Cubic LiTaCoGa from first principles

The starting structure is a calculated one from the Open Quantum Materials Database.

How was it computed?
Structure relaxed by r2SCAN in our DFT code. Also run on that structure: the hybrid HSE06 (VASP). Relaxed separately: PBEsol (our DFT code) and the machine-learned potential MACE-MPA-0.

Computing times, on virtual CPUs of a shared AMD EPYC server
Method | k-points | One run
r2SCAN (our DFT code) | 9×9×9 | 28 s on 1 CPU
r2SCAN (VASP) | 9×9×9 | not given
PBEsol (our DFT code) | 9×9×9 | 16 s on 1 CPU
mBEEF (VASP) | 9×9×9 | not given
r2SCAN+rVV10 (our DFT code) | 9×9×9 | 17 s on 1 CPU
HISS (our DFT code) | 5×5×5 | 49 s on 1 CPU
HSE06 (VASP) | 5×5×5 | not given
MACE-MPA-0 | n/a | under 1 s on 1 CPU
PBEsol+DMFT (w2dynamics) | 10×10×10 | not given
One run is the wall time to compute the 4-atom cell from scratch, at fixed geometry with those k-points, plus any analysis of its bands, orbitals and charges, which differs between methods. DMFT's k-points and times are for primitive cells, which can have fewer atoms, and one run covers its bands and all the iterations of its loop.

The properties listed below are for a state with no moment on Co.

Where are the atoms?
The crystal is cubic (F-43m). Its primitive cell in extended XYZ format, in Å:
4
Lattice="0 2.9353 2.9353 2.9353 0 2.9353 2.9353 2.9353 0" pbc="T T T"
Li 0 0 0
Co 2.935 2.935 2.935
Ga 1.468 1.468 1.468
Ta 4.403 4.403 4.403

What does the calculation predict?
Property | r2SCAN | HSE06 | PBEsol | MACE-MPA-0
Band gap (eV) | 1.23 | 1.55 | 1.08 | n/a
Formation energy (eV/atom) | −0.283 | n/a | −0.340 | −0.271
Volume per atom (Å³) | 12.65 | n/a | 12.51 | 12.93
Bulk modulus (GPa) | n/a | n/a | 170 | 176
Harmonic-mean electron mass (m_e) | 3.118 | n/a | 3.414 | n/a
Harmonic-mean hole mass (m_e) | 0.49 | n/a | 0.47 | n/a
Shear modulus (GPa) | n/a | n/a | 103 | 93
Debye temperature from elasticity (K) | n/a | n/a | 446 | 428
Highest TO phonon at Γ (cm⁻¹) | n/a | n/a | 493 | 499

In r2SCAN the gap is indirect; the conduction edge is mainly Co d and Ta d. In VASP, r2SCAN gives a harmonic-mean electron mass of 3.386 m_e. Dynamical mean-field theory (PBEsol+DMFT in w2dynamics; U = 7.3 eV and J = 0.88 eV on Co d) describes the paramagnet at 600 K. Such results depend on U and J, and a gap is typically 0.6 eV off. The paramagnet is an insulator, whose states are 50% Co d just below the gap and 38% just above. It has a gap of about 1.0 eV and no large unscreened d moment.

What is known of its stability?
At 0 K, PBEsol finds no imaginary vibration at the zone centre.